Relaxed structures: Ag2CuIn

Superlattices of Ag2CuIn and Au2CuIn were built with (100) interfaces. Each has n planes of Ag and then n of Au, and n was varied. Indices refer to the conventional cell of the ordered crystal (Pmm2). Each stands free: its atoms and lattice relaxed, so the two kinds of layer share one in-plane lattice. The two pure crystals are given unstrained, in the same structure.

Ag2CuIn (Pmm2), relaxed in r2SCAN (VASP):
{"group": "Pmm2", "cell": {"a": 3.088, "b": 4.609, "c": 4.811}, "sites": [["Ag", "1c", 0.5, 0, 0.3248], ["Ag", "1d", 0.5, 0.5, 0.6839], ["Cu", "1a", 0, 0, 0.8179], ["In", "1b", 0, 0.5, 0.1734]]}

Ag2CuIn (Pmm2), relaxed in PBE (Quantum ESPRESSO):
{"group": "Pmm2", "cell": {"a": 3.175, "b": 4.635, "c": 4.794}, "sites": [["Ag", "1c", 0.5, 0, 0.3192], ["Ag", "1d", 0.5, 0.5, 0.6888], ["Cu", "1a", 0, 0, 0.8128], ["In", "1b", 0, 0.5, 0.1792]]}

AgAuCuIn (Pmm2), 1 + 1 superlattice, relaxed in PBE (Quantum ESPRESSO):
{"group": "Pmm2", "cell": {"a": 4.618, "b": 6.338, "c": 4.835}, "sites": [["Ag", "1b", 0, 0.5, 0.3259], ["Ag", "1d", 0.5, 0.5, 0.6913], ["Au", "1a", 0, 0, 0.3143], ["Au", "1c", 0.5, 0, 0.6908], ["Cu", "2g", 0, 0.2311, 0.8091], ["In", "2h", 0.5, 0.2504, 0.1798]]}

AgAuCuIn (Pmm2), 2 + 2 superlattice, relaxed in r2SCAN (VASP):
{"group": "Pmm2", "cell": {"a": 4.604, "b": 12.412, "c": 4.803}, "sites": [["Ag", "2g", 0, 0.3766, 0.3254], ["Ag", "2h", 0.5, 0.3763, 0.6875], ["Au", "2g", 0, 0.1271, 0.3155], ["Au", "2h", 0.5, 0.1265, 0.6924], ["Cu", "1a", 0, 0, 0.8048], ["Cu", "1b", 0, 0.5, 0.818], ["Cu", "2g", 0, 0.2425, 0.8103], ["In", "1c", 0.5, 0, 0.1816], ["In", "1d", 0.5, 0.5, 0.1764], ["In", "2h", 0.5, 0.2512, 0.1786]]}

AgAuCuIn (Pmm2), 2 + 2 superlattice, relaxed in PBE (Quantum ESPRESSO):
{"group": "Pmm2", "cell": {"a": 4.646, "b": 12.518, "c": 4.848}, "sites": [["Ag", "2g", 0, 0.3762, 0.3251], ["Ag", "2h", 0.5, 0.3758, 0.6872], ["Au", "2g", 0, 0.1266, 0.3169], ["Au", "2h", 0.5, 0.126, 0.692], ["Cu", "1a", 0, 0, 0.8047], ["Cu", "1b", 0, 0.5, 0.8165], ["Cu", "2g", 0, 0.2422, 0.8112], ["In", "1c", 0.5, 0, 0.1812], ["In", "1d", 0.5, 0.5, 0.1757], ["In", "2h", 0.5, 0.2508, 0.1784]]}

Au2CuIn (Pmmm), relaxed in r2SCAN (VASP):
{"group": "Pmmm", "cell": {"a": 3.86, "b": 4.191, "c": 4.211}, "sites": [["Au", "1d", 0.5, 0, 0.5], ["Au", "1f", 0.5, 0.5, 0], ["Cu", "1a", 0, 0, 0], ["In", "1g", 0, 0.5, 0.5]]}

Au2CuIn (Pmmm), relaxed in PBE (Quantum ESPRESSO):
{"group": "Pmmm", "cell": {"a": 3.909, "b": 4.216, "c": 4.245}, "sites": [["Au", "1d", 0.5, 0, 0.5], ["Au", "1f", 0.5, 0.5, 0], ["Cu", "1a", 0, 0, 0], ["In", "1g", 0, 0.5, 0.5]]}
